Relaxed structures: La2ZnSnO6

In La2ZnSnO6, every Zn atom was replaced by Mg, Cd or Hg. Each began in the structure of La2ZnSnO6, and the atoms and the lattice relaxed within its symmetry.

La2ZnSnO6 (P4/mmm), unstable to distortion according to a learned potential, relaxed in PBEsol (VASP):
{"group": "P4/mmm", "cell": {"a": 3.981, "c": 8.111}, "sites": [["La", "2h", 0.5, 0.5, 0.2826], ["O", "2e", 0, 0.5, 0.5], ["O", "2f", 0, 0.5, 0], ["O", "2g", 0, 0, 0.2481], ["Sn", "1a", 0, 0, 0], ["Zn", "1b", 0, 0, 0.5]]}

La2CdSnO6 (P4/mmm), held on the lattice of La2ZnSnO6, relaxed in PBEsol (VASP):
{"group": "P4/mmm", "cell": {"a": 3.981, "c": 8.111}, "sites": [["Cd", "1b", 0, 0, 0.5], ["La", "2h", 0.5, 0.5, 0.2744], ["O", "2e", 0, 0.5, 0.5], ["O", "2f", 0, 0.5, 0], ["O", "2g", 0, 0, 0.2384], ["Sn", "1a", 0, 0, 0]]}
